Relaxed structures: TiMoN

A uniaxial stress strained TiMoN along [010]. Positive strain is tensile. Indices refer to the conventional cell of the ordered crystal (Imma). On the tetragonal axes of the simpler crystal in which Ti and Mo aren't told apart, [010] is of the type <100>. The atoms and the rest of the lattice relaxed, so that the only stress is the imposed one.

TiMoN (Imma), -1% uniaxial strain along [010], relaxed in PBEsol (VASP):
{"group": "Imma", "cell": {"a": 4.145, "b": 4.211, "c": 8.088}, "sites": [["Mo", "4e", 0, 0.25, 0.3682], ["N", "4e", 0, 0.25, 0.6268], ["Ti", "4e", 0, 0.25, 0.8728]]}

TiMoN (Imma), -0.5% uniaxial strain along [010], relaxed in PBEsol (VASP):
{"group": "Imma", "cell": {"a": 4.145, "b": 4.232, "c": 8.052}, "sites": [["Mo", "4e", 0, 0.25, 0.3662], ["N", "4e", 0, 0.25, 0.626], ["Ti", "4e", 0, 0.25, 0.8732]]}

TiMoN (Imma), +0.5% uniaxial strain along [010], relaxed in PBEsol (VASP):
{"group": "Imma", "cell": {"a": 4.142, "b": 4.275, "c": 8.007}, "sites": [["Mo", "4e", 0, 0.25, 0.3641], ["N", "4e", 0, 0.25, 0.6253], ["Ti", "4e", 0, 0.25, 0.8737]]}

TiMoN (Imma), +1% uniaxial strain along [010], relaxed in PBEsol (VASP):
{"group": "Imma", "cell": {"a": 4.141, "b": 4.296, "c": 7.985}, "sites": [["Mo", "4e", 0, 0.25, 0.3635], ["N", "4e", 0, 0.25, 0.6251], ["Ti", "4e", 0, 0.25, 0.874]]}

TiMoN (Imma), +1% uniaxial strain along [010], other dimensions held, relaxed in PBEsol (VASP):
{"group": "Imma", "cell": {"a": 4.143, "b": 4.296, "c": 8.029}, "sites": [["Mo", "4e", 0, 0.25, 0.3647], ["N", "4e", 0, 0.25, 0.6252], ["Ti", "4e", 0, 0.25, 0.873]]}
